Computed properties of CsSnTe2S (P1)

This crystal was built from CsSnS3 (P-1) by replacing 66.7% of the S by Te in an ordered pattern.

Structure relaxed by PBEsol in our DFT code. Also run on that structure: the hybrid HSE06 (our DFT code). Relaxed separately: the machine-learned potential PET-OMat-S.

Computing times, on virtual CPUs of a shared AMD EPYC server
Method | k-points | One run
PBEsol (our DFT code) | 4×4×4 | 2.4 min on 1 CPU
r2SCAN (our DFT code) | 4×4×4 | 2 min on 1 CPU
TASK (VASP) | 4×4×4 | not given
HSE06 (our DFT code) | 3×2×2 | 1.9 min on 1 CPU
DD-RSH-CAM (our DFT code) | 3×2×2 | 2.5 min on 1 CPU
PET-OMat-S | n/a | under 1 s on 1 CPU
One run is the wall time to compute the 10-atom cell from scratch, at fixed geometry with those k-points, plus any analysis of its bands, orbitals and charges, which differs between methods. One run of DD-RSH-CAM (our DFT code) leaves out the run for its permittivity.

An atom moved by 1.0 Å as the cell relaxed, so its bonds may not be those that it was built with. The cell's proportions changed by 57% as it relaxed. Spin-orbit coupling is left out of the properties listed below, though the crystal holds Te. The formation energy's elemental references include the S8 molecule.

Property | Method and value
Band gap (eV) | PBEsol gives 0.70, HSE06 gives 1.40
Formation energy (eV/atom) | PBEsol gives −0.556, PET-OMat-S gives −0.574
Volume per atom (Å³) | PBEsol gives 37.15, PET-OMat-S gives 41.14
Bulk modulus (GPa) | PBEsol gives 15, PET-OMat-S gives 10
Harmonic-mean electron mass (m_e) | PBEsol gives 0.275

In PBEsol the gap is indirect; the valence edge is mainly Te p; the conduction edge is mainly Te p and Sn s. r2SCAN in our DFT code disagrees on the harmonic-mean electron mass, giving 0.384 m_e.

At 0 K, PBEsol finds no imaginary vibration at the zone centre.

The crystal is triclinic (P1). Its primitive cell in extended XYZ format, in Å:
10
Lattice="7.4646 1.4468 0.636 -0.999 7.6759 -0.4549 -3.3776 -3.5371 6.1713" pbc="T T T"
Te -1.371 2.913 4.214
Te 3.187 0.683 4.771
Te -0.062 -1.003 6.006
Te 3.407 7.029 0.824
S 4.955 3.304 2.769
S -0.208 4.614 1.234
Sn -2.209 0.577 5.466
Sn 5.132 4.875 0.912
Cs 0.576 0.4 1.752
Cs 2.033 4.537 3.815